Relaxed structures: TiPd3

One point defect at a time was put into TiPd3: Pd vacancy; Ti-on-Pd antisite; O interstitial. The perfect cell has 32 atoms. Its lattice was held, and the atoms relaxed.

A neutral Pd vacancy in TiPd3 (Pm-3m), 32-atom cell, relaxed in PBEsol (Quantum ESPRESSO):
{"group": "P4/mmm", "cell": {"a": 7.741, "c": 7.741}, "sites": [["Pd", "1b", 0, 0, 0.5], ["Pd", "1c", 0.5, 0.5, 0], ["Pd", "1d", 0.5, 0.5, 0.5], ["Pd", "2e", 0, 0.5, 0.5], ["Pd", "2f", 0, 0.5, 0], ["Pd", "8s", 0, 0.2472, 0.2442], ["Pd", "8t", 0.2495, 0.5, 0.2501], ["Ti", "4j", 0.2462, 0.2462, 0], ["Ti", "4k", 0.2507, 0.2507, 0.5]]}

A neutral Ti-on-Pd antisite in TiPd3 (Pm-3m), 32-atom cell, relaxed in PBEsol (Quantum ESPRESSO):
{"group": "P4/mmm", "cell": {"a": 7.741, "c": 7.741}, "sites": [["Pd", "1b", 0, 0, 0.5], ["Pd", "1c", 0.5, 0.5, 0], ["Pd", "1d", 0.5, 0.5, 0.5], ["Pd", "2e", 0, 0.5, 0.5], ["Pd", "2f", 0, 0.5, 0], ["Pd", "8s", 0, 0.251, 0.2464], ["Pd", "8t", 0.2501, 0.5, 0.2522], ["Ti", "1a", 0, 0, 0], ["Ti", "4j", 0.2542, 0.2542, 0], ["Ti", "4k", 0.2486, 0.2486, 0.5]]}

A neutral O interstitial in TiPd3 (Pm-3m), 32-atom cell, relaxed in PBEsol (Quantum ESPRESSO):
{"group": "P4/mmm", "cell": {"a": 7.741, "c": 7.741}, "sites": [["O", "1a", 0, 0, 0], ["Pd", "4l", 0, 0.2814, 0], ["Pd", "4m", 0, 0.2481, 0.5], ["Pd", "4n", 0.2597, 0.5, 0], ["Pd", "4o", 0.2497, 0.5, 0.5], ["Pd", "8r", 0.2498, 0.2498, 0.2512], ["Ti", "2g", 0, 0, 0.25], ["Ti", "2h", 0.5, 0.5, 0.2483], ["Ti", "4i", 0, 0.5, 0.2508]]}
